Relaxed structures: Pb2HfNbO6

The crystal structure of Pb2HfNbO6 was changed from P4/mmm to I4mm or Fm-3m. The composition was held, and the atoms and the lattice relaxed within each structure's symmetry.

Pb2HfNbO6 (I4mm), relaxed in r2SCAN:
{"group": "I4mm", "cell": {"a": 5.825, "c": 8.206}, "sites": [["Hf", "2a", 0, 0, 0.28], ["Nb", "2a", 0, 0, 0.7817], ["O", "2a", 0, 0, 0.0355], ["O", "2a", 0, 0, 0.5455], ["O", "8c", 0.2472, 0.2472, 0.8029], ["Pb", "4b", 0, 0.5, 0.4949]]}
